Crystal record: TaWS3Te (Cm)

The starting structure is that of WS2 (R3m), with 1/2 of the W replaced by Ta and 1/4 of the S replaced by Te in one ordered arrangement.

Our DFT code relaxed the cell in r2SCAN+D3(BJ), with our DFT code's soft PAW datasets, plane waves to 500 eV, Gaussian smearing of 0.1 eV. That geometry also served for the hybrid HSE06+D3(BJ) (our DFT code). A copy was also relaxed with rVV10 (our DFT code).

Computing times, on virtual CPUs of a shared AMD EPYC server
Method | k-points | One run
r2SCAN+D3(BJ) (our DFT code) | 11×6×11 | 2.7 min on 1 CPU
r2SCAN+D3(BJ) (VASP) | 11×6×11 | not given
rVV10 (our DFT code) | 11×6×11 | 1.9 min on 1 CPU
mBEEF (VASP) | 11×6×11 | not given
r2SCAN+rVV10 (VASP) | 11×6×11 | not given
HSE06+D3(BJ) (our DFT code) | 10×6×10 | 3 min on 8 CPUs
One run is the wall time to compute the 6-atom cell from scratch, at fixed geometry with those k-points, plus any analysis of its bands, orbitals and charges, which differs between methods.

The formation energy's elemental references include the S8 molecule. HSE06+D3(BJ) tends to make a metal's bands too wide and its moments too large, so a GGA is often nearer to measurement. The density of states is a broadened average over interpolated bands, and can be 20% or more from the value at the Fermi level itself. The k-mesh alone can make changes of about 3% in the density of states, so its trend here is hardly resolved.

The crystal is monoclinic, Cm (No. 8), with a = 13.322 Å, b = 3.219 Å, c = 5.805 Å, β = 98.7°. Its sites are S 2a (0.8796, 0, 0.287), 2a (0.3740, 0, 0.796), 2a (0.6090, 0, 0.873); Te 2a (0.1472, 0, 0.374); Ta 2a (0.4905, 0, 0.510); W 2a (0.9936, 0, 0.992).

Property | r2SCAN+D3(BJ) | HSE06+D3(BJ) | rVV10
Formation energy (eV/atom) | −0.876 | n/a | −0.763
Volume per atom (Å³) | 20.51 | n/a | 21.28
Bulk modulus (GPa) | n/a | n/a | 46
Density of states at E_F (states/eV per atom) | 0.48 | 0.38 | 0.56
Shear modulus (GPa) | n/a | n/a | 26

It has no band gap in r2SCAN+D3(BJ), and the states at the Fermi level are mainly W d and Ta d. It has none in HSE06+D3(BJ) either.